CoNiCuAl2 (P3m1)

The starting structure is that of Cu2Al3 (P-3m1), with 1/3 of the Al replaced by Co and 1/2 of the Cu replaced by Ni in one ordered arrangement.

Method
We optimised the atoms and lattice with plane-wave r2SCAN in our DFT code, keeping the symmetry. For comparison we relaxed it with the hybrid HSE06 (our DFT code), PBEsol (our DFT code) and the machine-learned potential PET-OMat-S.

Computing times, on virtual CPUs of a shared AMD EPYC server
Method | k-points | One run
r2SCAN (our DFT code) | 11×11×8 | 54 s on 1 CPU
r2SCAN (VASP) | 11×11×8 | not given
PBEsol (our DFT code) | 11×11×8 | 36 s on 1 CPU
rSCAN (VASP) | 11×11×8 | not given
r2SCAN-L (VASP) | 11×11×8 | not given
HISS (our DFT code) | 9×9×7 | 54 s on 4 CPUs
HSE06 (our DFT code) | 9×9×7 | 53 s on 4 CPUs
PET-OMat-S | n/a | under 1 s on 1 CPU
One run is the wall time to compute the 5-atom cell from scratch, at fixed geometry with those k-points, plus any analysis of its bands, orbitals and charges, which differs between methods.

The properties listed below are for a state with no moment on Co or Ni. HSE06 tends to make a metal's bands too wide and its moments too large, so a GGA is often nearer to measurement. The density of states is a broadened average over interpolated bands, and can be 20% or more from the value at the Fermi level itself. The k-mesh alone can make changes of about 3% in the density of states, so its trend here is hardly resolved.

Structure
The crystal is trigonal (P3m1). Its primitive cell in POSCAR format:
CoNiCuAl2
1.0
0 3.4002 1.9631
0 -3.4002 1.9631
4.852 0 0
Al Co Ni Cu
2 1 1 1
Direct
0 0 0.1741
0.6667 0.3333 0.572
0.3333 0.6667 0.3422
0.6667 0.3333 0.0712
0.3333 0.6667 0.8405

Properties
Property | r2SCAN | HSE06 | PBEsol | PET-OMat-S
Formation energy (eV/atom) | −0.213 | −0.129 | −0.273 | −0.267
Volume per atom (Å³) | 12.95 | 12.97 | 12.89 | 13.30
Bulk modulus (GPa) | n/a | 144 | 151 | 136
Density of states at E_F (states/eV per atom) | 0.54 | 0.37 | 0.57 | n/a
Shear modulus (GPa) | n/a | 55 | 61 | 55
Debye temperature from elasticity (K) | n/a | 429 | 451 | 430
Highest phonon at Γ (cm⁻¹) | 405 | 391 | 407 | 392

It has no band gap in r2SCAN. It has none in HISS or HSE06 either. The force field EAM disagrees on the shear modulus, giving 21 GPa.

Stability
At 0 K, r2SCAN finds no imaginary vibration at the zone centre.